Monoclinic LuGaNb2O8 from first principles

This crystal was derived from GaNbO4 (C2/m) by replacing 50% of the Ga by Lu in an ordered pattern.

Method
The geometry is from r2SCAN (our DFT code, 500 eV cutoff) under symmetry constraints. Single-point runs followed with the hybrid HSE06 (our DFT code). Values from PBEsol (our DFT code) follow a separate relaxation.

Computing times, on virtual CPUs of a shared AMD EPYC server
Method | k-points | One run
r2SCAN (our DFT code) | 7×7×4 | 2 min on 1 CPU
PBEsol (our DFT code) | 7×7×4 | 82 s on 1 CPU
r2SCAN+D3(BJ)-ATM (our DFT code) | 7×7×4 | 92 s on 1 CPU
HSE06 (our DFT code) | 4×4×2 | 84 s on 1 CPU
DSH (VASP) | 4×4×2 | not given
One run is the wall time to compute the 12-atom cell from scratch, at fixed geometry with those k-points, plus any analysis of its bands, orbitals and charges, which differs between methods. One run of DSH (VASP) leaves out the run for its permittivity.

Structure
data_LuGaNb2O8
_symmetry_space_group_name_H-M 'Cm'
_symmetry_Int_Tables_number 8
_cell_length_a 12.888
_cell_length_b 3.873
_cell_length_c 6.858
_cell_angle_alpha 90
_cell_angle_beta 106.89
_cell_angle_gamma 90
loop_
_atom_site_label
_atom_site_fract_x
_atom_site_fract_y
_atom_site_fract_z
O1 0.0472 0 0.3718
O2 0.9442 0 0.6415
O3 0.1273 0 0.9871
O4 0.8593 0 0.9933
O5 0.2587 0 0.6622
O6 0.7587 0 0.3685
O7 0.3727 0 0.2898
O8 0.6354 0 0.6901
Lu1 0.1967 0 0.3056
Ga1 0.8059 0 0.7046
Nb1 0.098 0 0.7156
Nb2 0.8959 0 0.2699

Stability
At 0 K, r2SCAN finds no imaginary vibration at the zone centre. Its r2SCAN energy of mixing from GaNbO4 and LuNbO4 in the C2/m structure is +42 meV/atom.

Properties
Property | Method and value
Band gap (eV) | r2SCAN gives 3.77, HSE06 gives 4.86, PBEsol gives 3.33
Formation energy (eV/atom) | r2SCAN gives −2.915, PBEsol gives −2.728
Volume per atom (Å³) | r2SCAN gives 13.65, PBEsol gives 13.57
Mean static permittivity | r2SCAN gives 19.4, PBEsol gives 20.3

In r2SCAN the gap is indirect; the valence edge is mainly O p; the conduction edge is mainly Nb d. The hybrid DSH in the program VASP disagrees on the band gap, giving 6.14 eV.